Computed properties of Hf2PdAu3 (P4mm)

The starting structure is a calculated one from the Open Quantum Materials Database.

r2SCAN: meta-GGA DFT (our DFT code), gave the structure
PBEsol: plane-wave DFT (our DFT code), relaxed for itself
MACE-MPA-0: machine-learned potential, relaxed for itself
HISS: hybrid DFT (our DFT code), at the r2SCAN geometry

Computing times, on virtual CPUs of a shared AMD EPYC server
Method | k-points | One run
r2SCAN (our DFT code) | 12×12×5 | 2.1 min on 1 CPU
r2SCAN (VASP) | 12×12×5 | not given
PBEsol (our DFT code) | 12×12×5 | 76 s on 1 CPU
r2SCAN+rVV10+SOC (our DFT code) | 12×12×5 | 2.4 min on 2 CPUs
r2SCAN-L (VASP) | 12×12×5 | not given
HSE06 (our DFT code) | 11×11×5 | 58 s on 12 CPUs
HISS (our DFT code) | 11×11×5 | 61 s on 12 CPUs
MACE-MPA-0 | n/a | under 1 s on 1 CPU
One run is the wall time to compute the 6-atom cell from scratch, at fixed geometry with those k-points, plus any analysis of its bands, orbitals and charges, which differs between methods.

HISS tends to make a metal's bands too wide and its moments too large, so a GGA is often nearer to measurement. HISS is a doubly range-separated hybrid on PBE, with exact exchange only at middle range. The density of states is a broadened average over interpolated bands, and can be 20% or more from the value at the Fermi level itself.

Property | r2SCAN | PBEsol | MACE-MPA-0 | HISS
Formation energy (eV/atom) | −0.727 | −0.726 | −0.684 | n/a
Volume per atom (Å³) | 17.92 | 17.56 | 18.25 | n/a
Bulk modulus (GPa) | n/a | 182 | 171 | n/a
Density of states at E_F (states/eV per atom) | 0.25 | 0.30 | n/a | 0.17
Shear modulus (GPa) | n/a | 64 | 49 | n/a
Highest phonon at Γ (cm⁻¹) | n/a | 168 | 170 | n/a

It has no band gap in r2SCAN. It has none in HSE06 or HISS either.

At 0 K, PBEsol finds no imaginary vibration at the zone centre.

data_Hf2PdAu3
_symmetry_space_group_name_H-M 'P4mm'
_symmetry_Int_Tables_number 99
_cell_length_a 3.523
_cell_length_b 3.523
_cell_length_c 8.662
_cell_angle_alpha 90
_cell_angle_beta 90
_cell_angle_gamma 90
loop_
_atom_site_label
_atom_site_fract_x
_atom_site_fract_y
_atom_site_fract_z
Pd1 0 0 0.6687
Hf1 0 0 0.0002
Hf2 0.5 0.5 0.5102
Au1 0 0 0.3411
Au2 0.5 0.5 0.8359
Au3 0.5 0.5 0.1698